Relaxed structures: TiNiCuZn

In TiNiCuZn, every Ti atom was replaced by Sc, Zr or Ta. Each began in the structure of TiNiCuZn, and the atoms and the lattice relaxed within its symmetry.

TiNiCuZn (F-43m), relaxed in LDA (GPAW):
{"group": "F-43m", "cell": {"a": 5.779}, "sites": [["Cu", "4d", 0.25, 0.25, 0.75], ["Ni", "4c", 0.25, 0.25, 0.25], ["Ti", "4a", 0, 0, 0], ["Zn", "4b", 0, 0, 0.5]]}

TiNiCuZn (F-43m), relaxed in r2SCAN-L (VASP):
{"group": "F-43m", "cell": {"a": 5.91}, "sites": [["Cu", "4d", 0.25, 0.25, 0.75], ["Ni", "4c", 0.25, 0.25, 0.25], ["Ti", "4a", 0, 0, 0], ["Zn", "4b", 0, 0, 0.5]]}

ScNiCuZn (F-43m), relaxed in r2SCAN+rVV10 (our DFT code):
{"group": "F-43m", "cell": {"a": 6.034}, "sites": [["Cu", "4d", 0.25, 0.25, 0.75], ["Ni", "4c", 0.25, 0.25, 0.25], ["Sc", "4a", 0, 0, 0], ["Zn", "4b", 0, 0, 0.5]]}

ScNiCuZn (F-43m), relaxed in r2SCAN-L (VASP):
{"group": "F-43m", "cell": {"a": 6.086}, "sites": [["Cu", "4d", 0.25, 0.25, 0.75], ["Ni", "4c", 0.25, 0.25, 0.25], ["Sc", "4a", 0, 0, 0], ["Zn", "4b", 0, 0, 0.5]]}

ZrNiCuZn (F-43m), relaxed in LDA (GPAW):
{"group": "F-43m", "cell": {"a": 6.004}, "sites": [["Cu", "4d", 0.25, 0.25, 0.75], ["Ni", "4c", 0.25, 0.25, 0.25], ["Zn", "4b", 0, 0, 0.5], ["Zr", "4a", 0, 0, 0]]}

ZrNiCuZn (F-43m), relaxed in r2SCAN-L (VASP):
{"group": "F-43m", "cell": {"a": 6.141}, "sites": [["Cu", "4d", 0.25, 0.25, 0.75], ["Ni", "4c", 0.25, 0.25, 0.25], ["Zn", "4b", 0, 0, 0.5], ["Zr", "4a", 0, 0, 0]]}

TaNiCuZn (F-43m), relaxed in LDA (GPAW):
{"group": "F-43m", "cell": {"a": 5.863}, "sites": [["Cu", "4d", 0.25, 0.25, 0.75], ["Ni", "4c", 0.25, 0.25, 0.25], ["Ta", "4a", 0, 0, 0], ["Zn", "4b", 0, 0, 0.5]]}

TaNiCuZn (F-43m), relaxed in r2SCAN-L (VASP):
{"group": "F-43m", "cell": {"a": 5.978}, "sites": [["Cu", "4d", 0.25, 0.25, 0.75], ["Ni", "4c", 0.25, 0.25, 0.25], ["Ta", "4a", 0, 0, 0], ["Zn", "4b", 0, 0, 0.5]]}

ZrNiCuZn (F-43m), held on the lattice of TiNiCuZn, spin-polarized, relaxed in r2SCAN (our DFT code):
{"group": "F-43m", "cell": {"a": 5.875}, "sites": [["Cu", "4d", 0.25, 0.25, 0.75], ["Ni", "4c", 0.25, 0.25, 0.25], ["Zn", "4b", 0, 0, 0.5], ["Zr", "4a", 0, 0, 0]]}

ZrNiCuZn (F-43m), held on the lattice of TiNiCuZn, spin-polarized, relaxed in PBEsol (our DFT code):
{"group": "F-43m", "cell": {"a": 5.849}, "sites": [["Cu", "4d", 0.25, 0.25, 0.75], ["Ni", "4c", 0.25, 0.25, 0.25], ["Zn", "4b", 0, 0, 0.5], ["Zr", "4a", 0, 0, 0]]}

ZrNiCuZn (F-43m), held on the lattice of TiNiCuZn, spin-polarized, relaxed in r2SCAN+rVV10 (our DFT code):
{"group": "F-43m", "cell": {"a": 5.855}, "sites": [["Cu", "4d", 0.25, 0.25, 0.75], ["Ni", "4c", 0.25, 0.25, 0.25], ["Zn", "4b", 0, 0, 0.5], ["Zr", "4a", 0, 0, 0]]}

ZrNiCuZn (F-43m), held on the lattice of TiNiCuZn, spin-polarized, relaxed in r2SCAN-L (VASP):
{"group": "F-43m", "cell": {"a": 5.91}, "sites": [["Cu", "4d", 0.25, 0.25, 0.75], ["Ni", "4c", 0.25, 0.25, 0.25], ["Zn", "4b", 0, 0, 0.5], ["Zr", "4a", 0, 0, 0]]}
